Relaxed structures: Ag2InGaO4

In Ag2InGaO4, every O atom was replaced by S or Se. Each began in the structure of Ag2InGaO4, and the atoms and the lattice relaxed within its symmetry.

Ag2InGaO4 (P-3m1), relaxed in r2SCAN+D4 (VASP):
{"group": "P-3m1", "cell": {"a": 3.122, "c": 12.56}, "sites": [["Ag", "2d", "1/3", "2/3", 0.2578], ["Ga", "1b", 0, 0, 0.5], ["In", "1a", 0, 0, 0], ["O", "2d", "1/3", "2/3", 0.0921], ["O", "2d", "1/3", "2/3", 0.424]]}

Ag2InGaO4 (P-3m1), relaxed in HSE06 (VASP):
{"group": "P-3m1", "cell": {"a": 3.147, "c": 12.539}, "sites": [["Ag", "2d", "1/3", "2/3", 0.2573], ["Ga", "1b", 0, 0, 0.5], ["In", "1a", 0, 0, 0], ["O", "2d", "1/3", "2/3", 0.0909], ["O", "2d", "1/3", "2/3", 0.4241]]}

Ag2InGaO4 (P-3m1), relaxed in LDA (SIESTA):
{"group": "P-3m1", "cell": {"a": 3.099, "c": 12.421}, "sites": [["Ag", "2d", "1/3", "2/3", 0.2577], ["Ga", "1b", 0, 0, 0.5], ["In", "1a", 0, 0, 0], ["O", "2d", "1/3", "2/3", 0.0927], ["O", "2d", "1/3", "2/3", 0.4234]]}

Ag2InGaS4 (P-3m1), relaxed in r2SCAN (VASP):
{"group": "P-3m1", "cell": {"a": 3.716, "c": 14.824}, "sites": [["Ag", "2d", "1/3", "2/3", 0.256], ["Ga", "1b", 0, 0, 0.5], ["In", "1a", 0, 0, 0], ["S", "2d", "1/3", "2/3", 0.0976], ["S", "2d", "1/3", "2/3", 0.4142]]}

Ag2InGaS4 (P-3m1), relaxed in PBEsol (VASP):
{"group": "P-3m1", "cell": {"a": 3.697, "c": 14.687}, "sites": [["Ag", "2d", "1/3", "2/3", 0.2561], ["Ga", "1b", 0, 0, 0.5], ["In", "1a", 0, 0, 0], ["S", "2d", "1/3", "2/3", 0.0982], ["S", "2d", "1/3", "2/3", 0.4139]]}

Ag2InGaS4 (P-3m1), relaxed in HSE06 (VASP):
{"group": "P-3m1", "cell": {"a": 3.734, "c": 14.803}, "sites": [["Ag", "2d", "1/3", "2/3", 0.2557], ["Ga", "1b", 0, 0, 0.5], ["In", "1a", 0, 0, 0], ["S", "2d", "1/3", "2/3", 0.0966], ["S", "2d", "1/3", "2/3", 0.415]]}

Ag2InGaSe4 (P-3m1), unstable to distortion according to a learned potential, relaxed in PBEsol (VASP):
{"group": "P-3m1", "cell": {"a": 3.894, "c": 15.455}, "sites": [["Ag", "2d", "1/3", "2/3", 0.2556], ["Ga", "1b", 0, 0, 0.5], ["In", "1a", 0, 0, 0], ["Se", "2d", "1/3", "2/3", 0.0976], ["Se", "2d", "1/3", "2/3", 0.4134]]}

Ag2InGaSe4 (P-3m1), unstable to distortion according to a learned potential, relaxed in r2SCAN+D4 (VASP):
{"group": "P-3m1", "cell": {"a": 3.884, "c": 15.556}, "sites": [["Ag", "2d", "1/3", "2/3", 0.2556], ["Ga", "1b", 0, 0, 0.5], ["In", "1a", 0, 0, 0], ["Se", "2d", "1/3", "2/3", 0.0976], ["Se", "2d", "1/3", "2/3", 0.4133]]}

Ag2InGaSe4 (P-3m1), unstable to distortion according to a learned potential, relaxed in HSE06 (VASP):
{"group": "P-3m1", "cell": {"a": 3.929, "c": 15.558}, "sites": [["Ag", "2d", "1/3", "2/3", 0.2552], ["Ga", "1b", 0, 0, 0.5], ["In", "1a", 0, 0, 0], ["Se", "2d", "1/3", "2/3", 0.0961], ["Se", "2d", "1/3", "2/3", 0.4143]]}

Ag2InGaSe4 (P-3m1), unstable to distortion according to a learned potential, relaxed in LDA (SIESTA):
{"group": "P-3m1", "cell": {"a": 3.87, "c": 15.498}, "sites": [["Ag", "2d", "1/3", "2/3", 0.2554], ["Ga", "1b", 0, 0, 0.5], ["In", "1a", 0, 0, 0], ["Se", "2d", "1/3", "2/3", 0.0974], ["Se", "2d", "1/3", "2/3", 0.4133]]}
